Hf4Se (I-42d)

The starting structure is a calculated one from the Alexandria database (agm003297900).

How was it computed?
Our DFT code relaxed the cell in r2SCAN, with our DFT code's soft PAW datasets, plane waves to 500 eV, Gaussian smearing of 0.1 eV. That geometry also served for the hybrid HSE06 (our DFT code). A copy was also relaxed with PBEsol (our DFT code) and the machine-learned potential MACE-MPA-0.

Computing times, on virtual CPUs of a shared Intel Xeon server
Method | k-points | One run
r2SCAN (our DFT code) | 7×7×7 | 2.9 min on 2 CPUs
r2SCAN (GPAW) | 7×7×7 | not given
PBEsol (our DFT code) | 7×7×7 | 2.3 min on 2 CPUs
HSE06 (our DFT code) | 7×7×7 | 3 min on 16 CPUs
HSEsol (our DFT code) | 7×7×7 | 8.1 min on 16 CPUs
MACE-MPA-0 | n/a | under 1 s on 1 CPU
One run is the wall time to compute the 10-atom cell from scratch, at fixed geometry with those k-points, plus any analysis of its bands, orbitals and charges, which differs between methods.

HSE06 tends to make a metal's bands too wide and its moments too large, so a GGA is often nearer to measurement. The density of states is a broadened average over interpolated bands, and can be 20% or more from the value at the Fermi level itself.

Where are the atoms?
The crystal is tetragonal (I-42d). Its primitive cell in extended XYZ format, in Å:
10
Lattice="-4.1548 4.1548 3.0649 4.1548 -4.1548 3.0649 4.1548 4.1548 -3.0649" pbc="T T T"
Se 0 0 0
Se 0 4.155 1.532
Hf 1.622 0.549 3.86
Hf -0.549 1.622 2.269
Hf 2.533 3.606 0.795
Hf 4.704 2.533 -0.795
Hf 2.533 0.549 0.737
Hf 4.704 1.622 2.328
Hf 5.777 -0.549 0.737
Hf 3.606 -1.622 2.328

What does the calculation predict?
Property | r2SCAN | HSE06 | PBEsol | MACE-MPA-0
Formation energy (eV/atom) | −0.472 | n/a | −0.460 | −0.385
Volume per atom (Å³) | 21.16 | n/a | 20.62 | 21.24
Bulk modulus (GPa) | n/a | n/a | 123 | 132
Density of states at E_F (states/eV per atom) | 0.29 | 0.18 | 0.37 | n/a
Shear modulus (GPa) | n/a | n/a | 54 | 33
Debye temperature from elasticity (K) | n/a | n/a | 249 | 199
Highest phonon at Γ (cm⁻¹) | n/a | n/a | 226 | 184

It has no band gap in r2SCAN, and the states at the Fermi level are mainly Hf d. It has none in HSE06 or HSEsol either.

What is known of its stability?
At 0 K, PBEsol finds no imaginary vibration at the zone centre.